Relaxed structures: In3Ga3AlP7

In In3Ga3AlP7, every P atom was replaced by As or Sb. Each began in the structure of In3Ga3AlP7, and the atoms and the lattice relaxed within its symmetry.

In3Ga3AlP7 (R3m), relaxed in r2SCAN:
{"group": "R3m", "cell": {"a": 3.992, "c": 68.75}, "sites": [["Al", "3a", 0, 0, 0.1424], ["Ga", "3a", 0, 0, 0.0013], ["Ga", "3a", 0, 0, 0.5719], ["Ga", "3a", 0, 0, 0.7131], ["In", "3a", 0, 0, 0.2867], ["In", "3a", 0, 0, 0.428], ["In", "3a", 0, 0, 0.8574], ["P", "3a", 0, 0, 0.0357], ["P", "3a", 0, 0, 0.1766], ["P", "3a", 0, 0, 0.3239], ["P", "3a", 0, 0, 0.4651], ["P", "3a", 0, 0, 0.6061], ["P", "3a", 0, 0, 0.7473], ["P", "3a", 0, 0, 0.8945]]}

In3Ga3AlP7 (R3m), relaxed in PBEsol:
{"group": "R3m", "cell": {"a": 3.98, "c": 68.482}, "sites": [["Al", "3a", 0, 0, 0.1423], ["Ga", "3a", 0, 0, 0.0013], ["Ga", "3a", 0, 0, 0.5718], ["Ga", "3a", 0, 0, 0.7131], ["In", "3a", 0, 0, 0.2868], ["In", "3a", 0, 0, 0.428], ["In", "3a", 0, 0, 0.8574], ["P", "3a", 0, 0, 0.0357], ["P", "3a", 0, 0, 0.1767], ["P", "3a", 0, 0, 0.3239], ["P", "3a", 0, 0, 0.4651], ["P", "3a", 0, 0, 0.6061], ["P", "3a", 0, 0, 0.7473], ["P", "3a", 0, 0, 0.8945]]}

In3Ga3AlAs7 (R3m), relaxed in r2SCAN:
{"group": "R3m", "cell": {"a": 4.141, "c": 71.227}, "sites": [["Al", "3a", 0, 0, 0.8576], ["As", "3a", 0, 0, 0.1056], ["As", "3a", 0, 0, 0.2525], ["As", "3a", 0, 0, 0.3938], ["As", "3a", 0, 0, 0.5348], ["As", "3a", 0, 0, 0.6763], ["As", "3a", 0, 0, 0.8233], ["As", "3a", 0, 0, 0.9642], ["Ga", "3a", 0, 0, 0.2868], ["Ga", "3a", 0, 0, 0.4282], ["Ga", "3a", 0, 0, 0.9988], ["In", "3a", 0, 0, 0.1427], ["In", "3a", 0, 0, 0.572], ["In", "3a", 0, 0, 0.7133]]}

In3Ga3AlAs7 (R3m), relaxed in PBEsol:
{"group": "R3m", "cell": {"a": 4.133, "c": 71.024}, "sites": [["Al", "3a", 0, 0, 0.8577], ["As", "3a", 0, 0, 0.1056], ["As", "3a", 0, 0, 0.2524], ["As", "3a", 0, 0, 0.3938], ["As", "3a", 0, 0, 0.5348], ["As", "3a", 0, 0, 0.6763], ["As", "3a", 0, 0, 0.8232], ["As", "3a", 0, 0, 0.9642], ["Ga", "3a", 0, 0, 0.2868], ["Ga", "3a", 0, 0, 0.4282], ["Ga", "3a", 0, 0, 0.9988], ["In", "3a", 0, 0, 0.1427], ["In", "3a", 0, 0, 0.5719], ["In", "3a", 0, 0, 0.7133]]}

In3Ga3AlSb7 (R3m), relaxed in PBEsol:
{"group": "R3m", "cell": {"a": 4.451, "c": 76.386}, "sites": [["Al", "3a", 0, 0, 0.1424], ["Ga", "3a", 0, 0, 0.001], ["Ga", "3a", 0, 0, 0.5718], ["Ga", "3a", 0, 0, 0.7131], ["In", "3a", 0, 0, 0.2867], ["In", "3a", 0, 0, 0.428], ["In", "3a", 0, 0, 0.8575], ["Sb", "3a", 0, 0, 0.0357], ["Sb", "3a", 0, 0, 0.1772], ["Sb", "3a", 0, 0, 0.3235], ["Sb", "3a", 0, 0, 0.4649], ["Sb", "3a", 0, 0, 0.6064], ["Sb", "3a", 0, 0, 0.7477], ["Sb", "3a", 0, 0, 0.8944]]}

In3Ga3AlAs7 (R3m), held on the lattice of In3Ga3AlP7, relaxed in r2SCAN:
{"group": "R3m", "cell": {"a": 3.992, "c": 68.751}, "sites": [["Al", "3a", 0, 0, 0.1422], ["As", "3a", 0, 0, 0.0358], ["As", "3a", 0, 0, 0.1765], ["As", "3a", 0, 0, 0.324], ["As", "3a", 0, 0, 0.4653], ["As", "3a", 0, 0, 0.606], ["As", "3a", 0, 0, 0.7473], ["As", "3a", 0, 0, 0.8945], ["Ga", "3a", 0, 0, 0.0012], ["Ga", "3a", 0, 0, 0.5717], ["Ga", "3a", 0, 0, 0.7129], ["In", "3a", 0, 0, 0.287], ["In", "3a", 0, 0, 0.4282], ["In", "3a", 0, 0, 0.8576]]}

In3Ga3AlAs7 (R3m), held on the lattice of In3Ga3AlP7, relaxed in PBEsol:
{"group": "R3m", "cell": {"a": 3.98, "c": 68.482}, "sites": [["Al", "3a", 0, 0, 0.1421], ["As", "3a", 0, 0, 0.0358], ["As", "3a", 0, 0, 0.1765], ["As", "3a", 0, 0, 0.324], ["As", "3a", 0, 0, 0.4653], ["As", "3a", 0, 0, 0.606], ["As", "3a", 0, 0, 0.7473], ["As", "3a", 0, 0, 0.8946], ["Ga", "3a", 0, 0, 0.0011], ["Ga", "3a", 0, 0, 0.5716], ["Ga", "3a", 0, 0, 0.7129], ["In", "3a", 0, 0, 0.287], ["In", "3a", 0, 0, 0.4282], ["In", "3a", 0, 0, 0.8576]]}
